Relaxed structures: Sb2S3

In Sb2S3, a fraction x of the Sb atoms was replaced by As. Every composition used one cell of 20 atoms with 8 of these sites, and the atoms and the lattice relaxed.

As2S3 (Pnma), relaxed in PBE+D3(BJ) (VASP):
{"group": "Pnma", "cell": {"a": 11.053, "b": 3.556, "c": 10.569}, "sites": [["As", "4c", 0.0425, 0.75, 0.8283], ["As", "4c", 0.1362, 0.25, 0.54], ["S", "4c", 0.0515, 0.75, 0.3722], ["S", "4c", 0.1294, 0.25, 0.9454], ["S", "4c", 0.2071, 0.75, 0.6903]]}
